Relaxed structures: NaLi5Sb2

In NaLi5Sb2, every Sb atom was replaced by P, As or Bi. Each began in the structure of NaLi5Sb2, and the atoms and the lattice relaxed within its symmetry.

NaLi5Sb2 (P3m1), relaxed in r2SCAN (GPAW):
{"group": "P3m1", "cell": {"a": 4.76, "c": 8.742}, "sites": [["Li", "1a", 0, 0, 0.0852], ["Li", "1b", "1/3", "2/3", 0.218], ["Li", "1b", "1/3", "2/3", 0.765], ["Li", "1c", "2/3", "1/3", 0.5994], ["Li", "1c", "2/3", "1/3", 0.9173], ["Na", "1a", 0, 0, 0.4147], ["Sb", "1a", 0, 0, 0.7623], ["Sb", "1c", "2/3", "1/3", 0.2382]]}

NaLi5P2 (P3m1), relaxed in LDA (SIESTA):
{"group": "P3m1", "cell": {"a": 4.252, "c": 7.883}, "sites": [["Li", "1a", 0, 0, 0.0788], ["Li", "1b", "1/3", "2/3", 0.2137], ["Li", "1b", "1/3", "2/3", 0.7733], ["Li", "1c", "2/3", "1/3", 0.6003], ["Li", "1c", "2/3", "1/3", 0.9219], ["Na", "1a", 0, 0, 0.4156], ["P", "1a", 0, 0, 0.7634], ["P", "1c", "2/3", "1/3", 0.233]]}

NaLi5As2 (P3m1), relaxed in LDA (SIESTA):
{"group": "P3m1", "cell": {"a": 4.363, "c": 8.066}, "sites": [["As", "1a", 0, 0, 0.763], ["As", "1c", "2/3", "1/3", 0.2346], ["Li", "1a", 0, 0, 0.0804], ["Li", "1b", "1/3", "2/3", 0.2148], ["Li", "1b", "1/3", "2/3", 0.7716], ["Li", "1c", "2/3", "1/3", 0.5994], ["Li", "1c", "2/3", "1/3", 0.9206], ["Na", "1a", 0, 0, 0.4156]]}

NaLi5Bi2 (P3m1), relaxed in r2SCAN (GPAW):
{"group": "P3m1", "cell": {"a": 4.867, "c": 8.918}, "sites": [["Bi", "1a", 0, 0, 0.7621], ["Bi", "1c", "2/3", "1/3", 0.2396], ["Li", "1a", 0, 0, 0.0855], ["Li", "1b", "1/3", "2/3", 0.217], ["Li", "1b", "1/3", "2/3", 0.7642], ["Li", "1c", "2/3", "1/3", 0.5991], ["Li", "1c", "2/3", "1/3", 0.9176], ["Na", "1a", 0, 0, 0.4149]]}

NaLi5Bi2 (P3m1), relaxed in LDA (SIESTA):
{"group": "P3m1", "cell": {"a": 4.763, "c": 8.705}, "sites": [["Bi", "1a", 0, 0, 0.7629], ["Bi", "1c", "2/3", "1/3", 0.2394], ["Li", "1a", 0, 0, 0.0857], ["Li", "1b", "1/3", "2/3", 0.2129], ["Li", "1b", "1/3", "2/3", 0.7683], ["Li", "1c", "2/3", "1/3", 0.5981], ["Li", "1c", "2/3", "1/3", 0.9171], ["Na", "1a", 0, 0, 0.4155]]}

NaLi5Bi2 (P3m1), held on the lattice of NaLi5Sb2, relaxed in PBEsol (GPAW):
{"group": "P3m1", "cell": {"a": 4.725, "c": 8.676}, "sites": [["Bi", "1a", 0, 0, 0.7647], ["Bi", "1c", "2/3", "1/3", 0.2404], ["Li", "1a", 0, 0, 0.0881], ["Li", "1b", "1/3", "2/3", 0.2044], ["Li", "1b", "1/3", "2/3", 0.7685], ["Li", "1c", "2/3", "1/3", 0.599], ["Li", "1c", "2/3", "1/3", 0.9177], ["Na", "1a", 0, 0, 0.4172]]}

NaLi5Bi2 (P3m1), held on the lattice of NaLi5Sb2, relaxed in LDA (SIESTA):
{"group": "P3m1", "cell": {"a": 4.654, "c": 8.533}, "sites": [["Bi", "1a", 0, 0, 0.7642], ["Bi", "1c", "2/3", "1/3", 0.2399], ["Li", "1a", 0, 0, 0.0869], ["Li", "1b", "1/3", "2/3", 0.2073], ["Li", "1b", "1/3", "2/3", 0.7695], ["Li", "1c", "2/3", "1/3", 0.5981], ["Li", "1c", "2/3", "1/3", 0.9174], ["Na", "1a", 0, 0, "5/12"]]}
